Relaxed structures: LiLa2AuO2Te2

One point defect at a time was put into LiLa2AuO2Te2: Au-on-Te antisite; La-on-Au antisite. The perfect cell has 32 atoms. Its lattice was held, and the atoms relaxed.

A neutral Au-on-Te antisite in LiLa2AuO2Te2 (P-4m2), 32-atom cell, spin-polarized, relaxed in r2SCAN:
32
Lattice="0 8.4787 0 -8.4787 0 0 4.2393 4.2393 9.6926" pbc="T T T"
Li 0 4.244 0.007
Li 0 8.474 0.007
Au -6.364 2.12 0.098
Au -2.114 2.12 0.098
Te -6.354 4.308 1.811
Te -2.125 4.308 1.811
Te -6.354 8.41 1.811
Te -2.125 8.41 1.811
La -4.239 2.12 3.67
La 0 2.12 3.713
La -4.239 6.359 3.722
La 0 6.359 3.746
O -6.354 2.12 4.837
O -2.124 2.12 4.837
O -4.239 4.23 4.856
O 0 4.224 4.891
O -2.12 6.359 4.885
O 2.12 6.359 4.885
O -4.239 8.488 4.856
O 0 8.494 4.891
La -2.131 4.224 6.028
La 2.131 4.224 6.028
La -2.131 8.495 6.028
La 2.131 8.495 6.028
Au 0 10.598 7.74
Te -4.239 6.359 7.901
Te 0 6.359 7.918
Te -4.239 10.598 7.853
Au -2.071 10.598 9.509
Au 2.071 10.598 9.509
Li 0 8.59 9.647
Li 0 12.606 9.647

A neutral Au-on-Te antisite in LiLa2AuO2Te2 (P-4m2), 32-atom cell, spin-polarized, relaxed in PBEsol:
32
Lattice="0 8.3905 0 -8.3905 0 0 4.1953 4.1953 9.4979" pbc="T T T"
Li 0 4.197 0.008
Li 0 8.389 0.008
Au -6.296 2.098 0.077
Au -2.095 2.098 0.077
Te -6.286 4.256 1.794
Te -2.104 4.256 1.794
Te -6.286 8.33 1.794
Te -2.104 8.33 1.794
La -4.195 2.098 3.577
La 0 2.098 3.625
La -4.195 6.293 3.631
La 0 6.293 3.651
O -6.286 2.098 4.736
O -2.105 2.098 4.736
O -4.195 4.185 4.759
O 0 4.184 4.787
O -2.099 6.293 4.788
O 2.099 6.293 4.788
O -4.195 8.401 4.759
O 0 8.402 4.787
La -2.107 4.177 5.923
La 2.107 4.177 5.923
La -2.107 8.408 5.923
La 2.107 8.408 5.923
Au 0 10.488 7.57
Te -4.195 6.293 7.719
Te 0 6.293 7.733
Te -4.195 10.488 7.682
Li 0 8.504 9.444
Au -2.063 10.488 9.357
Au 2.063 10.488 9.357
Li 0 12.472 9.444

A neutral La-on-Au antisite in LiLa2AuO2Te2 (P-4m2), 32-atom cell, relaxed in r2SCAN:
32
Lattice="0 8.4787 0 -8.4787 0 0 4.2393 4.2393 9.6926" pbc="T T T"
Li -0.128 4.376 0.034
Au -2.075 6.304 0.014
La -6.23 1.921 0.063
Li -4.214 4.618 0.203
Au -2.893 2.142 0.424
Te -6.424 4.398 1.85
Te -2.12 4.26 1.931
Te -2.126 8.41 1.852
Te -6.386 8.355 2.245
La -4.239 2.085 3.753
La 0.016 2.08 3.767
La -4.234 6.313 3.768
La 0.02 6.311 3.786
O -6.346 2.123 4.843
O -4.228 4.195 4.873
O 0.009 4.191 4.881
O -6.336 6.272 4.895
O -2.108 6.326 4.913
O -4.178 8.44 4.878
O -0.046 8.437 4.886
O -2.118 10.549 4.857
La 2.149 8.448 5.942
La -2.116 4.183 6.028
La 2.148 4.164 6.014
La -2.123 8.452 6.017
Te 0.214 6.375 7.692
Te 0.13 10.395 7.751
Te -4.321 10.452 7.776
Te -4.424 6.413 7.945
Au -2.09 11.888 8.936
Li 0.333 12.454 9.422
Li 3.973 12.558 9.506

A neutral La-on-Au antisite in LiLa2AuO2Te2 (P-4m2), 32-atom cell, relaxed in PBEsol:
32
Lattice="0 8.3905 0 -8.3905 0 0 4.1953 4.1953 9.4979" pbc="T T T"
Li -0.13 4.327 0.046
Au -2.069 6.226 0.02
La -6.173 1.917 0.059
Li -4.145 4.504 0.15
Au -2.752 2.108 0.38
Te -6.343 4.365 1.818
Te -2.095 4.219 1.927
Te -2.103 8.311 1.866
Te -6.312 8.245 2.187
La -4.193 2.065 3.647
La 0.012 2.061 3.66
La -4.19 6.248 3.677
La 0.015 6.247 3.693
O -6.282 2.101 4.729
O 0.009 4.147 4.775
O -4.187 4.151 4.773
O -6.272 6.209 4.793
O -2.089 6.267 4.824
O -4.137 8.357 4.78
O -0.046 8.357 4.783
O -2.096 10.441 4.754
La 2.123 8.367 5.824
La -2.095 4.139 5.914
La 2.122 4.12 5.903
La -2.103 8.374 5.913
Te 0.199 6.317 7.518
Te 0.116 10.316 7.583
Te -4.274 10.352 7.614
Te -4.42 6.343 7.797
Au -2.079 11.746 8.784
Li 0.321 12.341 9.28
Li 3.913 12.437 9.347
